Relaxed structures: W2S3Se

In W2S3Se, one S atom in 12 (site 3 of 3) was replaced by Cl or Br. All runs used one cell of 24 atoms, in which the atoms and the lattice relaxed.

W2S3Se (Imm2), relaxed in r2SCAN+D3(BJ):
{"group": "Imm2", "cell": {"a": 3.199, "b": 25.234, "c": 5.537}, "sites": [["S", "4d", 0, 0.1885, 0.6675], ["S", "4d", 0, 0.3114, 0.6664], ["S", "4d", 0, 0.4383, 0.3326], ["Se", "4d", 0, 0.067, 0.3336], ["W", "2a", 0, 0, 0.6717], ["W", "2b", 0, 0.5, 0.6611], ["W", "4d", 0, 0.2499, 0.3335]]}

W2S3Se (Imm2), relaxed in rVV10:
{"group": "Imm2", "cell": {"a": 3.247, "b": 25.395, "c": 5.62}, "sites": [["S", "4d", 0, 0.188, 0.6674], ["S", "4d", 0, 0.312, 0.6663], ["S", "4d", 0, 0.4377, 0.3326], ["Se", "4d", 0, 0.0679, 0.3338], ["W", "2a", 0, 0, 0.672], ["W", "2b", 0, 0.5, 0.661], ["W", "4d", 0, 0.2499, 0.3335]]}

W2S3Se (Imm2), relaxed in r2SCAN+rVV10:
{"group": "Imm2", "cell": {"a": 3.202, "b": 25.391, "c": 5.541}, "sites": [["S", "4d", 0, 0.1888, 0.6674], ["S", "4d", 0, 0.3111, 0.6664], ["S", "4d", 0, 0.4386, 0.3326], ["Se", "4d", 0, 0.0667, 0.3336], ["W", "2a", 0, 0, 0.6717], ["W", "2b", 0, 0.5, 0.6611], ["W", "4d", 0, 0.2499, 0.3336]]}

Cl substituting for S (site 3 of 3) in W2S3Se (Imm2), 1 in 12, relaxed in r2SCAN+D3(BJ):
24
Lattice="3.189 0.0015 -5.527 3.1898 -0.0021 5.5275 -1.5938 -12.6773 -2.7597" pbc="T T T"
S 1.596 -11.145 -6.445
S 1.594 -7.891 -4.604
S 1.595 -4.779 -4.599
Se -0.012 -11.025 -3.674
Se 3.204 -11.025 -3.674
W 3.188 -6.336 -3.681
S 3.189 -1.555 -3.718
W 3.189 -0.021 -1.872
S -0.002 -7.887 -1.838
S 3.191 -7.887 -1.837
S 0 -4.782 -1.84
S 3.189 -4.779 -1.84
Cl 1.598 -10.87 -0.939
W 1.595 -6.334 -0.917
W 4.784 -6.333 -0.915
Se 1.563 -1.679 -0.901
Se 4.816 -1.679 -0.901
S 1.595 -7.887 0.925
S 1.594 -4.782 0.928
W 1.669 -0.023 1.011
W 4.71 -0.023 1.011
W 3.191 -6.336 1.846
S 3.19 -1.692 1.823
W 3.191 -0.026 3.529

Cl substituting for S (site 3 of 3) in W2S3Se (Imm2), 1 in 12, relaxed in r2SCAN+rVV10:
24
Lattice="3.1913 0.0013 -5.5311 3.1919 -0.0017 5.5314 -1.5952 -12.7552 -2.7624" pbc="T T T"
S 1.596 -11.221 -6.451
S 1.595 -7.933 -4.608
S 1.597 -4.817 -4.603
Se -0.013 -11.1 -3.677
Se 3.206 -11.101 -3.678
W 3.19 -6.375 -3.684
S 3.191 -1.557 -3.72
W 3.191 -0.02 -1.873
S -0.002 -7.929 -1.839
S 3.194 -7.929 -1.839
S 0 -4.819 -1.841
S 3.192 -4.817 -1.841
Cl 1.598 -10.943 -0.941
W 1.596 -6.374 -0.918
W 4.788 -6.373 -0.916
Se 1.564 -1.68 -0.901
Se 4.819 -1.68 -0.902
S 1.596 -7.929 0.925
S 1.596 -4.819 0.928
W 1.672 -0.022 1.013
W 4.712 -0.022 1.013
W 3.193 -6.376 1.847
S 3.192 -1.695 1.825
W 3.193 -0.025 3.531

Br substituting for S (site 3 of 3) in W2S3Se (Imm2), 1 in 12, relaxed in r2SCAN+D3(BJ):
24
Lattice="3.1947 0.0017 -5.539 3.1955 -0.0021 5.5395 -1.5969 -12.7652 -2.7655" pbc="T T T"
S 1.598 -11.271 -6.461
S 1.597 -7.916 -4.614
S 1.598 -4.804 -4.609
Se -0.013 -11.149 -3.681
Se 3.209 -11.15 -3.682
W 3.193 -6.359 -3.69
S 3.195 -1.591 -3.724
W 3.194 -0.054 -1.878
S -0.005 -7.908 -1.844
S 3.2 -7.908 -1.843
S 0.001 -4.808 -1.844
S 3.195 -4.805 -1.843
Br 1.6 -10.829 -0.936
W 1.598 -6.36 -0.918
W 4.793 -6.357 -0.916
Se 1.568 -1.713 -0.904
Se 4.82 -1.714 -0.905
S 1.598 -7.909 0.93
S 1.598 -4.807 0.929
W 1.666 -0.056 1.009
W 4.725 -0.056 1.009
W 3.197 -6.36 1.85
S 3.195 -1.713 1.829
W 3.196 -0.059 3.547

Br substituting for S (site 3 of 3) in W2S3Se (Imm2), 1 in 12, relaxed in rVV10:
24
Lattice="3.2423 0.0008 -5.6209 3.243 -0.0013 5.6213 -1.6205 -12.8694 -2.8083" pbc="T T T"
S 1.622 -11.356 -6.561
S 1.621 -7.992 -4.682
S 1.622 -4.831 -4.678
S 3.242 -1.621 -3.779
Se -0.012 -11.222 -3.738
Se 3.257 -11.223 -3.739
W 3.241 -6.409 -3.745
S -0.005 -7.982 -1.871
S 3.248 -7.981 -1.871
S 0.001 -4.835 -1.872
S 3.242 -4.832 -1.871
W 3.242 -0.058 -1.908
Br 1.623 -10.88 -0.952
W 1.621 -6.411 -0.932
W 4.864 -6.407 -0.93
Se 1.594 -1.753 -0.919
Se 4.89 -1.753 -0.919
S 1.622 -7.982 0.944
S 1.621 -4.833 0.942
W 1.69 -0.061 1.023
W 4.796 -0.062 1.024
W 3.245 -6.409 1.876
S 3.243 -1.743 1.856
W 3.244 -0.063 3.601

Br substituting for S (site 3 of 3) in W2S3Se (Imm2), 1 in 12, relaxed in r2SCAN+rVV10:
24
Lattice="3.1973 0.0015 -5.5436 3.1979 -0.0019 5.5439 -1.5982 -12.8439 -2.7682" pbc="T T T"
S 1.599 -11.347 -6.467
S 1.599 -7.958 -4.618
S 1.6 -4.843 -4.613
Se -0.013 -11.225 -3.684
Se 3.212 -11.226 -3.685
W 3.196 -6.4 -3.693
S 3.197 -1.591 -3.727
W 3.197 -0.053 -1.879
S -0.004 -7.951 -1.845
S 3.202 -7.951 -1.845
S 0.001 -4.847 -1.845
S 3.197 -4.844 -1.845
Br 1.6 -10.902 -0.937
W 1.599 -6.401 -0.919
W 4.797 -6.397 -0.917
Se 1.57 -1.713 -0.905
Se 4.824 -1.713 -0.906
S 1.599 -7.952 0.93
S 1.599 -4.846 0.929
W 1.668 -0.055 1.011
W 4.727 -0.054 1.011
S 3.198 -1.715 1.83
W 3.2 -6.4 1.851
W 3.198 -0.057 3.548
